Crystal record: Sb2B2PAs3 (Cm)

Sb2B2PAs3 was built from In2B2PAs3 (Cm; itself made from BAs by substitution) by replacing In by Sb.

Structure relaxed by r2SCAN in the program VASP. Relaxed separately: PBEsol (VASP) and the machine-learned potential PET-OMat-S.

Computing times, on virtual CPUs of a shared Intel Xeon server
Method | k-points | One run
r2SCAN (VASP) | 11×7×11 | 3.3 min on 8 CPUs
PBEsol (VASP) | 11×7×11 | 4 min on 2 CPUs
SCAN+rVV10 (VASP) | 11×7×11 | 6.9 min on 4 CPUs
HSE06 (VASP) | 6×4×6 | 33 min on 16 CPUs
PET-OMat-S | n/a | under 1 s on 1 CPU
One run is the wall time to compute the 8-atom cell from scratch, at fixed geometry with those k-points, plus any analysis of its bands, orbitals and charges, which differs between methods.

An atom moved by 1.0 Å as the cell relaxed, so its bonds may not be those that it was built with. The cell's proportions changed by 47% as it relaxed. A machine-learned potential finds that this structure, once disturbed, distorts and gains at least 30 meV per atom. The formation energy's elemental references include orthorhombic P. The density of states is a broadened average over interpolated bands, and can be 20% or more from the value at the Fermi level itself.

The crystal is monoclinic (Cm). Its primitive cell in JSON:
{"lattice_angstrom": [[0.0, 0.0, -3.3584], [1.7691, -8.4317, 0.0], [-5.3162, -3.1071, 1.6792]], "species": ["B", "B", "P", "As", "As", "As", "Sb", "Sb"], "fractional": [[0.6943, 0.983, 0.3886], [0.4328, 0.9292, 0.8656], [0.5281, 0.0688, 0.0561], [0.9628, 0.7734, 0.9255], [0.7727, 0.7321, 0.5454], [0.2578, 0.0667, 0.5157], [0.1511, 0.4009, 0.3022], [0.9505, 0.2961, 0.901]]}

At 0 K, PET-OMat-S finds it unstable, with imaginary vibration in a supercell of 64 atoms (down to 149i cm⁻¹). In r2SCAN it is unstable against its elements.

Formation energy (eV/atom): r2SCAN gives 0.090, PBEsol gives 0.124, PET-OMat-S gives 0.121
Volume per atom (Å³): r2SCAN gives 21.13, PBEsol gives 20.14, PET-OMat-S gives 20.84
Bulk modulus (GPa): PET-OMat-S gives 47
Density of states at E_F (states/eV per atom): r2SCAN gives 0.16, PBEsol gives 0.20

It has no band gap in r2SCAN.